Relaxed structures: Zn6S5Te

In Zn6S5Te, every Zn atom was replaced by Mg, Cu, Cd or Hg. Each began in the structure of Zn6S5Te, and the atoms and the lattice relaxed within its symmetry.

Zn6S5Te (P3m1), relaxed in PBE (GPAW):
{"group": "P3m1", "cell": {"a": 3.931, "c": 19.364}, "sites": [["S", "1a", 0, 0, 0.2977], ["S", "1a", 0, 0, 0.6193], ["S", "1c", "2/3", "1/3", 0.137], ["S", "1c", "2/3", "1/3", 0.4585], ["S", "1c", "2/3", "1/3", 0.7801], ["Te", "1a", 0, 0, 0.9558], ["Zn", "1a", 0, 0, 0.1755], ["Zn", "1a", 0, 0, 0.4971], ["Zn", "1a", 0, 0, 0.8186], ["Zn", "1c", "2/3", "1/3", 0.0163], ["Zn", "1c", "2/3", "1/3", 0.3363], ["Zn", "1c", "2/3", "1/3", 0.6579]]}

Mg6S5Te (P3m1), relaxed in PBE (GPAW):
{"group": "P3m1", "cell": {"a": 4.139, "c": 19.956}, "sites": [["Mg", "1a", 0, 0, 0.177], ["Mg", "1a", 0, 0, 0.4956], ["Mg", "1a", 0, 0, 0.8138], ["Mg", "1c", "2/3", "1/3", 0.0176], ["Mg", "1c", "2/3", "1/3", 0.3363], ["Mg", "1c", "2/3", "1/3", 0.6549], ["S", "1a", 0, 0, 0.3007], ["S", "1a", 0, 0, 0.6193], ["S", "1c", "2/3", "1/3", 0.1413], ["S", "1c", "2/3", "1/3", 0.46], ["S", "1c", "2/3", "1/3", 0.7786], ["Te", "1a", 0, 0, 0.9551]]}

Cd6S5Te (P3m1), relaxed in PBE (GPAW):
{"group": "P3m1", "cell": {"a": 4.261, "c": 20.918}, "sites": [["Cd", "1a", 0, 0, 0.1756], ["Cd", "1a", 0, 0, 0.4968], ["Cd", "1a", 0, 0, 0.8183], ["Cd", "1c", "2/3", "1/3", 0.0158], ["Cd", "1c", "2/3", "1/3", 0.3363], ["Cd", "1c", "2/3", "1/3", 0.6574], ["S", "1a", 0, 0, 0.2982], ["S", "1a", 0, 0, 0.6198], ["S", "1c", "2/3", "1/3", 0.1373], ["S", "1c", "2/3", "1/3", 0.4591], ["S", "1c", "2/3", "1/3", 0.7806], ["Te", "1a", 0, 0, 0.955]]}

Hg6S5Te (P3m1), relaxed in PBE (GPAW):
{"group": "P3m1", "cell": {"a": 4.318, "c": 21.248}, "sites": [["Hg", "1a", 0, 0, 0.175], ["Hg", "1a", 0, 0, 0.497], ["Hg", "1a", 0, 0, 0.8199], ["Hg", "1c", "2/3", "1/3", 0.0152], ["Hg", "1c", "2/3", "1/3", 0.336], ["Hg", "1c", "2/3", "1/3", 0.6579], ["S", "1a", 0, 0, 0.2975], ["S", "1a", 0, 0, 0.62], ["S", "1c", "2/3", "1/3", 0.1361], ["S", "1c", "2/3", "1/3", 0.4588], ["S", "1c", "2/3", "1/3", 0.7812], ["Te", "1a", 0, 0, 0.9552]]}
